Computed properties of CuAgSb2S4 (Pmn21)

This crystal was modelled from CuSbS2 (Pnma) by replacing 50% of the Cu by Ag in an ordered pattern.

How was it computed?
HSE06: hybrid DFT (VASP), gave the structure
r2SCAN: meta-GGA DFT (VASP), relaxed for itself
PET-MAD-S 1.6: machine-learned potential, relaxed for itself

Computing times, on virtual CPUs of a shared Intel Xeon server
Method | k-points | One run
HSE06 (VASP) | 3×4×1 | not given
r2SCAN (VASP) | 4×7×2 | not given
LAK (VASP) | 4×7×2 | not given
TASK (GPAW) | 4×7×2 | 9.1 min on 8 CPUs
r2SCANh (VASP) | 2×4×1 | not given
PET-MAD-S 1.6 | n/a | under 1 s on 1 CPU
One run is the wall time to compute the 16-atom cell from scratch, at fixed geometry with those k-points, plus any analysis of its bands, orbitals and charges, which differs between methods. Semilocal runs correct the energies, forces and stresses of HSE06 (VASP) for a coarse k-mesh, and a single run's time leaves them out.

Spin-orbit coupling is left out of the properties listed below, though the crystal holds Sb. The formation energy's elemental references include the S8 molecule. The HSE06 k-mesh is coarse, which can put its gap about 0.05 eV off.

What does the calculation predict?
Band gap (eV): HSE06 gives 1.72, r2SCAN gives 0.96
Formation energy (eV/atom): HSE06 gives −0.255, r2SCAN gives −0.285, PET-MAD-S 1.6 gives −0.299
Volume per atom (Å³): HSE06 gives 22.45, r2SCAN gives 22.36, PET-MAD-S 1.6 gives 22.42
Bulk modulus (GPa): PET-MAD-S 1.6 gives 38

In HSE06 the gap is indirect; the valence edge is mainly S p and Cu d.

What is known of its stability?
At 0 K, PET-MAD-S 1.6 finds no imaginary vibration in a supercell of 64 atoms. Its HSE06 energy of mixing from CuSbS2 and AgSbS2 in the Pnma structure is +7 meV/atom.

Where are the atoms?
The crystal is orthorhombic (Pmn21). Its primitive cell in POSCAR format:
CuAgSb2S4
1.0
6.1798 0 0
0 3.8403 0
0 0 15.1383
S Ag Cu Sb
8 2 2 4
Direct
0.6252 0.25 0.8329
0.316 0.75 0.1737
0.8748 0.75 0.3329
0.184 0.25 0.6737
0.8665 0.25 0.0781
0.1177 0.75 0.9009
0.6335 0.75 0.5781
0.3823 0.25 0.4009
0.7743 0.25 0.6798
0.7257 0.75 0.1798
0.2518 0.75 0.334
0.2482 0.25 0.834
0.7669 0.25 0.4372
0.2456 0.75 0.5635
0.7331 0.75 0.9372
0.2544 0.25 0.0635